Relaxed structures: InGa4AlSb6

One point defect at a time was put into InGa4AlSb6: Ga vacancy (site 2 of 2); Sb vacancy (site 2 of 4). The perfect cell has 36 atoms. Its lattice was held, and the atoms relaxed.

InGa4AlSb6 (Cm), relaxed in r2SCAN:
{"group": "Cm", "cell": {"a": 7.576, "b": 13.125, "c": 7.216, "beta": 90.01}, "sites": [["Al", "2a", 0.3374, 0, 0.4998], ["Ga", "4b", 0.0006, 0.333, 0.9995], ["Ga", "4b", 0.3305, 0.3309, 0.5], ["In", "2a", 0.0001, 0, 0.998], ["Sb", "2a", 0.3504, 0, 0.1287], ["Sb", "2a", 0.498, 0.5, 0.6062], ["Sb", "4b", 0.0003, 0.3326, 0.6292], ["Sb", "4b", 0.3256, 0.3252, 0.1303]]}

InGa4AlSb6 (Cm), relaxed in PBEsol:
{"group": "Cm", "cell": {"a": 7.546, "b": 13.072, "c": 7.183, "beta": 90.02}, "sites": [["Al", "2a", 0.3371, 0, 0.5002], ["Ga", "4b", 0.0009, 0.3329, 0.9995], ["Ga", "4b", 0.3303, 0.331, 0.5001], ["In", "2a", 0.0003, 0, 0.9982], ["Sb", "2a", 0.3505, 0, 0.1284], ["Sb", "2a", 0.4974, 0.5, 0.6061], ["Sb", "4b", 0.0002, 0.3324, 0.629], ["Sb", "4b", 0.3259, 0.3254, 0.1303]]}

A neutral Ga vacancy (site 2 of 2) in InGa4AlSb6 (Cm), 36-atom cell, relaxed in r2SCAN:
35
Lattice="3.7871 -6.5627 7.2157 3.7871 6.5627 7.2157 -7.577 0 7.2172" pbc="T T T"
Sb 0.023 -0.024 2.851
Ga 1.395 -2.212 3.617
Al -2.561 -0.003 3.639
Ga 1.291 2.209 3.593
Sb 1.314 -2.283 6.295
Sb -2.781 -0.223 6.313
Sb 1.353 2.304 6.264
Ga -0.092 -4.327 7.227
In -0.077 -0.001 7.218
Ga -3.789 2.103 7.22
Ga 3.78 -2.198 7.254
Sb -3.8 -2.206 9.654
Sb -0.039 -4.367 9.909
Sb 3.783 -2.198 9.911
Sb -3.773 2.175 9.905
Sb 3.796 2.229 9.908
Sb -0.005 4.363 9.862
Sb -0.013 0.007 10.061
Ga -2.566 -4.246 10.832
Ga 1.267 -2.219 10.809
Al -2.609 -0.095 10.821
Al 5.023 0.012 10.812
Ga 1.281 2.222 10.865
Ga -2.5 4.343 10.865
Sb -2.479 -4.286 13.512
Sb 1.313 -2.315 13.481
Sb -2.643 -0.011 13.517
Sb 4.902 0.021 13.498
Sb 1.172 2.534 13.518
Sb -2.184 4.26 13.521
Ga 3.783 -2.192 14.413
In 0.032 0.071 14.44
Ga -3.713 2.234 14.442
In -3.744 6.488 14.441
Sb 0.032 0.02 17.285

A neutral Ga vacancy (site 2 of 2) in InGa4AlSb6 (Cm), 36-atom cell, relaxed in PBEsol:
35
Lattice="3.7718 -6.5362 7.1823 3.7718 6.5362 7.1823 -7.5466 0 7.1839" pbc="T T T"
Sb 0.022 -0.027 2.838
Ga 1.407 -2.202 3.591
Al -2.556 -0.017 3.642
Ga 1.292 2.195 3.571
Sb 1.353 2.288 6.233
Sb 1.305 -2.271 6.26
Sb -2.822 -0.311 6.314
Ga 3.764 -2.189 7.232
In -0.097 -0.001 7.179
Ga -3.77 2.078 7.186
Sb -3.788 -2.201 9.53
Sb -0.005 4.345 9.803
Sb -0.041 -4.353 9.868
Sb 3.767 -2.19 9.873
Sb -3.749 2.172 9.863
Sb 3.773 2.228 9.867
Sb -0.013 0.014 10.015
Ga -2.565 -4.212 10.773
Ga 1.256 -2.208 10.754
Al -2.609 -0.111 10.758
Al 5.009 0.019 10.756
Ga 1.267 2.226 10.838
Ga -2.473 4.33 10.837
Sb -2.472 -4.274 13.445
Sb 1.299 -2.308 13.416
Sb -2.628 -0.01 13.45
Sb 4.884 0.027 13.434
Sb 1.118 2.609 13.486
Sb -2.079 4.241 13.488
Ga 3.766 -2.185 14.331
In 0.042 0.086 14.369
Ga -3.687 2.237 14.377
Ga 3.664 2.23 14.377
In -3.723 6.445 14.37
Sb 0.042 0.02 17.205

A neutral Sb vacancy (site 2 of 4) in InGa4AlSb6 (Cm), 36-atom cell, relaxed in r2SCAN:
35
Lattice="3.7871 -6.5627 7.2157 3.7871 6.5627 7.2157 -7.577 0 7.2172" pbc="T T T"
Sb 0.016 -0.007 2.848
Ga 1.492 -2.221 3.387
Ga 1.262 2.234 3.567
Al -2.565 -0.033 3.678
Sb 1.316 -2.301 6.137
Sb 1.325 2.327 6.236
Sb -2.672 -0.003 6.374
Ga 3.734 -2.156 7.161
In 0.041 0.009 7.178
In 3.742 6.525 7.231
Ga -3.777 -1.98 7.925
Sb 3.772 -2.183 9.838
Sb 0.055 -4.356 9.857
Sb -3.795 2.176 9.889
Sb 3.77 2.205 9.856
Sb -0.009 4.364 9.904
Sb -0.027 0.007 10.026
Al -2.693 -0.219 10.515
Ga 1.28 -2.175 10.809
Al 4.975 0.016 10.812
Ga -2.323 -4.688 10.934
Ga 1.253 2.257 10.941
Ga -2.465 4.302 10.939
Sb -2.692 -0.044 13.291
Sb -2.475 -4.28 13.524
Sb 1.325 -2.229 13.473
Sb 4.888 0.008 13.487
Sb -2.338 4.271 13.648
Sb 1.216 2.502 13.672
Ga 0.03 -4.309 14.424
Ga 3.777 -2.185 14.44
In -0.042 0.07 14.35
Ga -3.782 2.16 14.373
Ga 3.744 2.21 14.375
Sb -0.039 -0.075 17.217

A neutral Sb vacancy (site 2 of 4) in InGa4AlSb6 (Cm), 36-atom cell, relaxed in PBEsol:
35
Lattice="3.7718 -6.5362 7.1823 3.7718 6.5362 7.1823 -7.5466 0 7.1839" pbc="T T T"
Sb 0.014 -0.008 2.837
Ga 1.544 -2.207 3.291
Ga 1.254 2.228 3.538
Al -2.562 -0.04 3.691
Sb 1.317 -2.293 6.053
Sb 1.312 2.315 6.198
Sb -2.683 -0.042 6.394
Ga 3.715 -2.152 7.111
In 0.045 -0.006 7.132
In 3.722 6.497 7.192
Ga -3.789 -1.968 8.056
Sb 0.072 -4.338 9.801
Sb 3.758 -2.171 9.777
Sb 3.747 2.202 9.807
Sb -3.774 2.168 9.852
Sb -0.01 4.346 9.86
Sb -0.018 0.014 9.976
Al -2.693 -0.253 10.426
Ga 1.281 -2.163 10.752
Al 4.956 0.019 10.751
Ga -2.324 -4.638 10.853
Ga 1.244 2.26 10.921
Ga -2.447 4.288 10.915
Sb -2.68 -0.049 13.2
Sb 1.319 -2.216 13.406
Sb 4.863 0.008 13.419
Sb -2.462 -4.269 13.453
Sb -2.303 4.248 13.623
Sb 1.183 2.535 13.652
In -0.044 0.076 14.272
Ga -3.771 2.138 14.299
Ga 3.725 2.212 14.293
Ga 0.034 -4.293 14.36
Ga 3.761 -2.178 14.374
Sb -0.034 -0.082 17.13
